Relaxed structures: MgCu5

One point defect at a time was put into MgCu5: Mg vacancy; Cu vacancy (12-fold site); Cu vacancy (8-fold site). The perfect cell has 36 atoms. Its lattice was held, and the atoms relaxed.

MgCu5 (P6/mmm), relaxed in r2SCAN+rVV10:
{"group": "P6/mmm", "cell": {"a": 4.792, "c": 4.046}, "sites": [["Cu", "2c", "1/3", "2/3", 0], ["Cu", "3g", 0, 0.5, 0.5], ["Mg", "1a", 0, 0, 0]]}

A neutral Mg vacancy in MgCu5 (P6/mmm), 36-atom cell, relaxed in r2SCAN:
{"group": "P6/mmm", "cell": {"a": 8.335, "c": 8.118}, "sites": [["Cu", "6i", 0, 0.5, 0.244], ["Cu", "6j", 0, 0.322, 0], ["Cu", "6k", 0, 0.336, 0.5], ["Cu", "12o", 0.1683, 0.3366, 0.2526], ["Mg", "1b", 0, 0, 0.5], ["Mg", "2c", "1/3", "2/3", 0], ["Mg", "2d", "1/3", "2/3", 0.5]]}

A neutral Mg vacancy in MgCu5 (P6/mmm), 36-atom cell, relaxed in PBEsol:
{"group": "P6/mmm", "cell": {"a": 8.312, "c": 8.083}, "sites": [["Cu", "6i", 0, 0.5, 0.2433], ["Cu", "6j", 0, 0.3209, 0], ["Cu", "6k", 0, 0.3367, 0.5], ["Cu", "12o", 0.1682, 0.3364, 0.2528], ["Mg", "1b", 0, 0, 0.5], ["Mg", "2c", "1/3", "2/3", 0], ["Mg", "2d", "1/3", "2/3", 0.5]]}

A neutral Mg vacancy in MgCu5 (P6/mmm), 36-atom cell, relaxed in r2SCAN+rVV10:
{"group": "P6/mmm", "cell": {"a": 8.3, "c": 8.092}, "sites": [["Cu", "6i", 0, 0.5, 0.2432], ["Cu", "6j", 0, 0.3206, 0], ["Cu", "6k", 0, 0.3366, 0.5], ["Cu", "12o", 0.1682, 0.3365, 0.2529], ["Mg", "1b", 0, 0, 0.5], ["Mg", "2c", "1/3", "2/3", 0], ["Mg", "2d", "1/3", "2/3", 0.5]]}

A neutral Cu vacancy (12-fold site) in MgCu5 (P6/mmm), 36-atom cell, relaxed in r2SCAN:
{"group": "P-62m", "cell": {"a": 8.335, "c": 8.118}, "sites": [["Cu", "1b", 0, 0, 0.5], ["Cu", "2c", "1/3", "2/3", 0], ["Cu", "2d", "1/3", "2/3", 0.5], ["Cu", "3f", 0, 0.3463, 0], ["Cu", "3g", 0, 0.3299, 0.5], ["Cu", "6i", 0, 0.1647, 0.2437], ["Cu", "12l", 0.1686, 0.497, 0.2507], ["Mg", "3f", 0, 0.6852, 0], ["Mg", "3g", 0, 0.6641, 0.5]]}

A neutral Cu vacancy (12-fold site) in MgCu5 (P6/mmm), 36-atom cell, relaxed in PBEsol:
{"group": "P-62m", "cell": {"a": 8.312, "c": 8.083}, "sites": [["Cu", "1b", 0, 0, 0.5], ["Cu", "2c", "1/3", "2/3", 0], ["Cu", "2d", "1/3", "2/3", 0.5], ["Cu", "3f", 0, 0.3473, 0], ["Cu", "3g", 0, 0.3292, 0.5], ["Cu", "6i", 0, 0.1648, 0.2429], ["Cu", "12l", 0.1684, 0.4974, 0.251], ["Mg", "3f", 0, 0.6856, 0], ["Mg", "3g", 0, 0.6639, 0.5]]}

A neutral Cu vacancy (12-fold site) in MgCu5 (P6/mmm), 36-atom cell, relaxed in r2SCAN+rVV10:
{"group": "P-62m", "cell": {"a": 8.3, "c": 8.092}, "sites": [["Cu", "1b", 0, 0, 0.5], ["Cu", "2c", "1/3", "2/3", 0], ["Cu", "2d", "1/3", "2/3", 0.5], ["Cu", "3f", 0, 0.6532, 0], ["Cu", "3g", 0, 0.6706, 0.5], ["Cu", "6i", 0, 0.8354, 0.2431], ["Cu", "12l", 0.1686, 0.6716, 0.2508], ["Mg", "3f", 0, 0.3144, 0], ["Mg", "3g", 0, 0.3361, 0.5]]}

A neutral Cu vacancy (8-fold site) in MgCu5 (P6/mmm), 36-atom cell, relaxed in r2SCAN:
{"group": "Cmmm", "cell": {"a": 8.335, "b": 14.436, "c": 8.118}, "sites": [["Cu", "2d", 0, 0, 0.5], ["Cu", "4e", 0.25, 0.25, 0], ["Cu", "4f", 0.25, 0.25, 0.5], ["Cu", "4i", 0, 0.3394, 0], ["Cu", "4j", 0, 0.3355, 0.5], ["Cu", "8o", 0.16, 0, 0.2478], ["Cu", "8p", 0.2341, 0.0828, 0], ["Cu", "8q", 0.247, 0.0834, 0.5], ["Cu", "16r", 0.1689, 0.3356, 0.2489], ["Mg", "4l", 0, 0.5, 0.2424], ["Mg", "8n", 0, 0.1702, 0.2508]]}

A neutral Cu vacancy (8-fold site) in MgCu5 (P6/mmm), 36-atom cell, relaxed in PBEsol:
{"group": "Cmmm", "cell": {"a": 8.312, "b": 14.396, "c": 8.083}, "sites": [["Cu", "2d", 0, 0, 0.5], ["Cu", "4e", 0.25, 0.25, 0], ["Cu", "4f", 0.25, 0.25, 0.5], ["Cu", "4i", 0, 0.3401, 0], ["Cu", "4j", 0, 0.3355, 0.5], ["Cu", "8o", 0.1598, 0, 0.2478], ["Cu", "8p", 0.2324, 0.083, 0], ["Cu", "8q", 0.2471, 0.0834, 0.5], ["Cu", "16r", 0.1689, 0.3356, 0.2488], ["Mg", "4l", 0, 0.5, 0.2431], ["Mg", "8n", 0, 0.1701, 0.2507]]}

A neutral Cu vacancy (8-fold site) in MgCu5 (P6/mmm), 36-atom cell, relaxed in r2SCAN+rVV10:
{"group": "Cmmm", "cell": {"a": 8.3, "b": 14.375, "c": 8.092}, "sites": [["Cu", "2b", 0, 0.5, 0], ["Cu", "4e", 0.25, 0.25, 0], ["Cu", "4f", 0.25, 0.25, 0.5], ["Cu", "4i", 0, 0.1644, 0], ["Cu", "4j", 0, 0.1596, 0.5], ["Cu", "8o", 0.1595, 0.5, 0.2522], ["Cu", "8p", 0.247, 0.4166, 0], ["Cu", "8q", 0.2319, 0.417, 0.5], ["Cu", "16r", 0.1689, 0.1643, 0.2512], ["Mg", "4k", 0, 0, 0.2567], ["Mg", "8n", 0, 0.3296, 0.2494]]}
